Relaxed structures: Mo3WTe8

In Mo3WTe8, every Te atom was replaced by S or Se. Each began in the structure of Mo3WTe8, and the atoms and the lattice relaxed within its symmetry.

Mo3WS8 (Imm2), relaxed in r2SCAN+rVV10 (VASP):
{"group": "Imm2", "cell": {"a": 3.174, "b": 24.852, "c": 5.499}, "sites": [["Mo", "2a", 0, 0, 0.6677], ["Mo", "4d", 0, 0.25, 0.3334], ["S", "4d", 0, 0.0627, 0.3329], ["S", "4d", 0, 0.1874, 0.6667], ["S", "4d", 0, 0.3126, 0.6667], ["S", "4d", 0, 0.4372, 0.3338], ["W", "2b", 0, 0.5, 0.6655]]}
